Relaxed structures: Pb4STe3

In Pb4STe3, every Pb atom was replaced by Ge or Sn. Each began in the structure of Pb4STe3, and the atoms and the lattice relaxed within its symmetry.

Pb4STe3 (R-3m), relaxed in SCAN (VASP):
{"group": "R-3m", "cell": {"a": 4.497, "c": 43.997}, "sites": [["Pb", "6c", 0, 0, 0.123], ["Pb", "6c", 0, 0, 0.3687], ["S", "3a", 0, 0, 0], ["Te", "3b", 0, 0, 0.5], ["Te", "6c", 0, 0, 0.2541]]}

Pb4STe3 (R-3m), relaxed in LDA (CP2K):
{"group": "R-3m", "cell": {"a": 4.399, "c": 42.963}, "sites": [["Pb", "6c", 0, 0, 0.1229], ["Pb", "6c", 0, 0, 0.3685], ["S", "3a", 0, 0, 0], ["Te", "3b", 0, 0, 0.5], ["Te", "6c", 0, 0, 0.2542]]}

Ge4STe3 (R-3m), unstable to distortion according to a learned potential, relaxed in PBEsol (our DFT code):
{"group": "R-3m", "cell": {"a": 4.083, "c": 39.744}, "sites": [["Ge", "6c", 0, 0, 0.1227], ["Ge", "6c", 0, 0, 0.368], ["S", "3a", 0, 0, 0], ["Te", "3b", 0, 0, 0.5], ["Te", "6c", 0, 0, 0.2546]]}

Ge4STe3 (R-3m), unstable to distortion according to a learned potential, relaxed in LDA (CP2K):
{"group": "R-3m", "cell": {"a": 4.067, "c": 39.547}, "sites": [["Ge", "6c", 0, 0, 0.1227], ["Ge", "6c", 0, 0, 0.368], ["S", "3a", 0, 0, 0], ["Te", "3b", 0, 0, 0.5], ["Te", "6c", 0, 0, 0.2548]]}

Sn4STe3 (R-3m), relaxed in PBEsol (our DFT code):
{"group": "R-3m", "cell": {"a": 4.357, "c": 42.306}, "sites": [["S", "3a", 0, 0, 0], ["Sn", "6c", 0, 0, 0.1227], ["Sn", "6c", 0, 0, 0.3679], ["Te", "3b", 0, 0, 0.5], ["Te", "6c", 0, 0, 0.2547]]}

Sn4STe3 (R-3m), relaxed in SCAN (VASP):
{"group": "R-3m", "cell": {"a": 4.392, "c": 42.788}, "sites": [["S", "3a", 0, 0, 0], ["Sn", "6c", 0, 0, 0.1229], ["Sn", "6c", 0, 0, 0.3685], ["Te", "3b", 0, 0, 0.5], ["Te", "6c", 0, 0, 0.2543]]}

Sn4STe3 (R-3m), relaxed in LDA (CP2K):
{"group": "R-3m", "cell": {"a": 4.331, "c": 42.033}, "sites": [["S", "3a", 0, 0, 0], ["Sn", "6c", 0, 0, 0.1228], ["Sn", "6c", 0, 0, 0.3681], ["Te", "3b", 0, 0, 0.5], ["Te", "6c", 0, 0, 0.2546]]}

Sn4STe3 (R-3m), held on the lattice of Pb4STe3, relaxed in r2SCAN (our DFT code):
{"group": "R-3m", "cell": {"a": 4.521, "c": 44.229}, "sites": [["S", "3a", 0, 0, 0], ["Sn", "6c", 0, 0, 0.123], ["Sn", "6c", 0, 0, 0.3688], ["Te", "3b", 0, 0, 0.5], ["Te", "6c", 0, 0, 0.254]]}

Sn4STe3 (R-3m), held on the lattice of Pb4STe3, relaxed in PBEsol (our DFT code):
{"group": "R-3m", "cell": {"a": 4.459, "c": 43.626}, "sites": [["S", "3a", 0, 0, 0], ["Sn", "6c", 0, 0, 0.1229], ["Sn", "6c", 0, 0, 0.3684], ["Te", "3b", 0, 0, 0.5], ["Te", "6c", 0, 0, 0.2543]]}

Sn4STe3 (R-3m), held on the lattice of Pb4STe3, relaxed in LDA (CP2K):
{"group": "R-3m", "cell": {"a": 4.399, "c": 42.964}, "sites": [["S", "3a", 0, 0, 0], ["Sn", "6c", 0, 0, 0.1229], ["Sn", "6c", 0, 0, 0.3683], ["Te", "3b", 0, 0, 0.5], ["Te", "6c", 0, 0, 0.2544]]}
